Relaxed structures: MgZn3Te4

Biaxial strain was applied to MgZn3Te4 in the (001) plane. Positive strain is tensile. The atoms and the rest of the lattice relaxed, so that the only stress is the imposed one.

MgZn3Te4 (Amm2), relaxed in PBE+D3(BJ) (CP2K):
{"group": "Amm2", "cell": {"a": 4.365, "b": 8.745, "c": 12.381}, "sites": [["Mg", "2a", 0, 0, 0.2499], ["Te", "2b", 0.5, 0, 0.3819], ["Te", "2b", 0.5, 0, 0.8747], ["Te", "4d", 0, 0.244, 0.6219], ["Zn", "2a", 0, 0, 0.7499], ["Zn", "4e", 0.5, 0.2487, 0.9999]]}

MgZn3Te4 (Amm2), -0.75% biaxial strain in the (001) plane, relaxed in r2SCAN (VASP):
{"group": "Amm2", "cell": {"a": 4.346, "b": 8.706, "c": 12.53}, "sites": [["Mg", "2a", 0, 0, 0.2501], ["Te", "2b", 0.5, 0, 0.3826], ["Te", "2b", 0.5, 0, 0.8748], ["Te", "4d", 0, 0.2437, 0.6216], ["Zn", "2a", 0, 0, 0.7496], ["Zn", "4e", 0.5, 0.2491, 0.9999]]}

MgZn3Te4 (Amm2), -0.75% biaxial strain in the (001) plane, relaxed in PBEsol (Quantum ESPRESSO):
{"group": "Amm2", "cell": {"a": 4.314, "b": 8.652, "c": 12.452}, "sites": [["Mg", "2a", 0, 0, 0.2497], ["Te", "2b", 0.5, 0, 0.3832], ["Te", "2b", 0.5, 0, 0.8748], ["Te", "4d", 0, 0.2428, 0.6212], ["Zn", "2a", 0, 0, 0.75], ["Zn", "4e", 0.5, 0.2486, 0.9999]]}

MgZn3Te4 (Amm2), -0.75% biaxial strain in the (001) plane, relaxed in PBE+D3(BJ) (CP2K):
{"group": "Amm2", "cell": {"a": 4.337, "b": 8.662, "c": 12.501}, "sites": [["Mg", "2a", 0, 0, 0.2501], ["Te", "2b", 0.5, 0, 0.3819], ["Te", "2b", 0.5, 0, 0.8745], ["Te", "4d", 0, 0.2441, 0.6217], ["Zn", "2a", 0, 0, 0.75], ["Zn", "4e", 0.5, 0.2486, 0.0001]]}

MgZn3Te4 (Amm2), +0.75% biaxial strain in the (001) plane, relaxed in r2SCAN (VASP):
{"group": "Amm2", "cell": {"a": 4.412, "b": 8.838, "c": 12.317}, "sites": [["Mg", "2a", 0, 0, 0.2501], ["Te", "2b", 0.5, 0, 0.3824], ["Te", "2b", 0.5, 0, 0.8748], ["Te", "4d", 0, 0.2435, 0.6217], ["Zn", "2a", 0, 0, 0.7494], ["Zn", "4e", 0.5, 0.2492, 0.9999]]}

MgZn3Te4 (Amm2), +0.75% biaxial strain in the (001) plane, relaxed in PBEsol (Quantum ESPRESSO):
{"group": "Amm2", "cell": {"a": 4.379, "b": 8.783, "c": 12.233}, "sites": [["Mg", "2a", 0, 0, 0.249], ["Te", "2b", 0.5, 0, 0.3826], ["Te", "2b", 0.5, 0, 0.8754], ["Te", "4d", 0, 0.242, 0.6213], ["Zn", "2a", 0, 0, 0.7505], ["Zn", "4e", 0.5, 0.2494, 0.9999]]}

MgZn3Te4 (Amm2), +0.75% biaxial strain in the (001) plane, relaxed in PBE+D3(BJ) (CP2K):
{"group": "Amm2", "cell": {"a": 4.403, "b": 8.793, "c": 12.266}, "sites": [["Mg", "2a", 0, 0, 0.2453], ["Te", "2b", 0.5, 0, 0.3784], ["Te", "2b", 0.5, 0, 0.878], ["Te", "4d", 0, 0.2404, 0.6219], ["Zn", "2a", 0, 0, 0.7539], ["Zn", "4e", 0.5, 0.2477, 0.5003]]}

MgZn3Te4 (Amm2), +1.5% biaxial strain in the (001) plane, relaxed in r2SCAN (VASP):
{"group": "Amm2", "cell": {"a": 4.445, "b": 8.904, "c": 12.205}, "sites": [["Mg", "2a", 0, 0, 0.2497], ["Te", "2b", 0.5, 0, 0.382], ["Te", "2b", 0.5, 0, 0.8752], ["Te", "4d", 0, 0.2431, 0.6217], ["Zn", "2a", 0, 0, 0.7498], ["Zn", "4e", 0.5, 0.2497, 0.9999]]}

MgZn3Te4 (Amm2), +1.5% biaxial strain in the (001) plane, relaxed in PBEsol (Quantum ESPRESSO):
{"group": "Amm2", "cell": {"a": 4.412, "b": 8.848, "c": 12.122}, "sites": [["Mg", "2a", 0, 0, 0.2487], ["Te", "2b", 0.5, 0, 0.3822], ["Te", "2b", 0.5, 0, 0.8757], ["Te", "4d", 0, 0.2417, 0.6214], ["Zn", "2a", 0, 0, 0.7507], ["Zn", "4e", 0.5, 0.2497, 0]]}

MgZn3Te4 (Amm2), +1.5% biaxial strain in the (001) plane, relaxed in PBE+D3(BJ) (CP2K):
{"group": "Amm2", "cell": {"a": 4.435, "b": 8.858, "c": 12.158}, "sites": [["Mg", "2a", 0, 0, 0.2547], ["Te", "2b", 0.5, 0, 0.3847], ["Te", "2b", 0.5, 0, 0.8715], ["Te", "4d", 0, 0.2471, 0.6216], ["Zn", "2a", 0, 0, 0.7462], ["Zn", "4e", 0.5, 0.2456, 0.9998]]}

MgZn3Te4 (Amm2), +1.5% biaxial strain in the (001) plane, other dimensions held, relaxed in r2SCAN (VASP):
{"group": "Amm2", "cell": {"a": 4.445, "b": 8.904, "c": 12.427}, "sites": [["Mg", "2a", 0, 0, 0.2497], ["Te", "2b", 0.5, 0, 0.382], ["Te", "2b", 0.5, 0, 0.8753], ["Te", "4d", 0, 0.2431, 0.6216], ["Zn", "2a", 0, 0, 0.7499], ["Zn", "4e", 0.5, 0.25, 0]]}

MgZn3Te4 (Amm2), +1.5% biaxial strain in the (001) plane, other dimensions held, relaxed in PBEsol (Quantum ESPRESSO):
{"group": "Amm2", "cell": {"a": 4.412, "b": 8.848, "c": 12.343}, "sites": [["Mg", "2a", 0, 0, 0.2492], ["Te", "2b", 0.5, 0, 0.3827], ["Te", "2b", 0.5, 0, 0.8754], ["Te", "4d", 0, 0.2421, 0.6213], ["Zn", "2a", 0, 0, 0.7502], ["Zn", "4e", 0.5, 0.2496, 0]]}
